Relaxed structures: SrYAuSeTe2

In SrYAuSeTe2, a fraction x of the Au atoms was replaced by Ag. Every composition used one cell of 12 atoms with 2 of these sites, and the atoms and the lattice relaxed.

SrYAuSeTe2 (Cmcm), relaxed in PBEsol:
{"group": "Cmcm", "cell": {"a": 4.28, "b": 14.35, "c": 10.672}, "sites": [["Au", "4c", 0, 0.474, 0.25], ["Se", "4c", 0, 0.0819, 0.25], ["Sr", "4c", 0, 0.26, 0.75], ["Te", "8f", 0, 0.3508, 0.055], ["Y", "4a", 0, 0, 0]]}

SrYAuSeTe2 (Cmcm), relaxed in r2SCAN:
{"group": "Cmcm", "cell": {"a": 4.352, "b": 14.593, "c": 10.854}, "sites": [["Au", "4c", 0, 0.4734, 0.25], ["Se", "4c", 0, 0.081, 0.25], ["Sr", "4c", 0, 0.2611, 0.75], ["Te", "8f", 0, 0.3534, 0.0557], ["Y", "4a", 0, 0, 0]]}

SrYAuSeTe2 (Cmcm), relaxed in r2SCAN+D3(BJ)-ATM:
{"group": "Cmcm", "cell": {"a": 4.327, "b": 14.503, "c": 10.792}, "sites": [["Au", "4c", 0, 0.4733, 0.25], ["Se", "4c", 0, 0.0816, 0.25], ["Sr", "4c", 0, 0.2605, 0.75], ["Te", "8f", 0, 0.3525, 0.0553], ["Y", "4a", 0, 0, 0]]}

Sr2Y2AgAuSe2Te4 (Amm2), relaxed in PBEsol:
{"group": "Amm2", "cell": {"a": 10.693, "b": 4.297, "c": 14.337}, "sites": [["Ag", "2b", 0.5, 0, 0.5242], ["Au", "2a", 0, 0, 0.4743], ["Se", "2a", 0, 0, 0.0823], ["Se", "2b", 0.5, 0, 0.9187], ["Sr", "2a", 0, 0, 0.7398], ["Sr", "2b", 0.5, 0, 0.261], ["Te", "4c", 0.1947, 0, 0.3515], ["Te", "4c", 0.3041, 0, 0.6483], ["Y", "4c", 0.2468, 0, 0.0001]]}

Sr2Y2AgAuSe2Te4 (Amm2), relaxed in r2SCAN+D3(BJ)-ATM:
{"group": "Amm2", "cell": {"a": 10.814, "b": 4.349, "c": 14.494}, "sites": [["Ag", "2b", 0.5, 0, 0.524], ["Au", "2a", 0, 0, 0.4735], ["Se", "2a", 0, 0, 0.0821], ["Se", "2b", 0.5, 0, 0.9187], ["Sr", "2a", 0, 0, 0.7393], ["Sr", "2b", 0.5, 0, 0.2615], ["Te", "4c", 0.1945, 0, 0.3534], ["Te", "4c", 0.3044, 0, 0.6467], ["Y", "4c", 0.2465, 0, 0.0004]]}

SrYAgSeTe2 (Cmcm), relaxed in PBEsol:
{"group": "Cmcm", "cell": {"a": 4.318, "b": 14.326, "c": 10.704}, "sites": [["Ag", "4c", 0, 0.4763, 0.25], ["Se", "4c", 0, 0.0816, 0.25], ["Sr", "4c", 0, 0.2611, 0.75], ["Te", "8f", 0, 0.3524, 0.0544], ["Y", "4a", 0, 0, 0]]}

SrYAgSeTe2 (Cmcm), relaxed in r2SCAN:
{"group": "Cmcm", "cell": {"a": 4.399, "b": 14.584, "c": 10.885}, "sites": [["Ag", "4c", 0, 0.4767, 0.25], ["Se", "4c", 0, 0.0809, 0.25], ["Sr", "4c", 0, 0.2624, 0.75], ["Te", "8f", 0, 0.355, 0.0548], ["Y", "4a", 0, 0, 0]]}

SrYAgSeTe2 (Cmcm), relaxed in r2SCAN+D3(BJ)-ATM:
{"group": "Cmcm", "cell": {"a": 4.374, "b": 14.489, "c": 10.822}, "sites": [["Ag", "4c", 0, 0.4766, 0.25], ["Se", "4c", 0, 0.0815, 0.25], ["Sr", "4c", 0, 0.2616, 0.75], ["Te", "8f", 0, 0.3541, 0.0546], ["Y", "4a", 0, 0, 0]]}
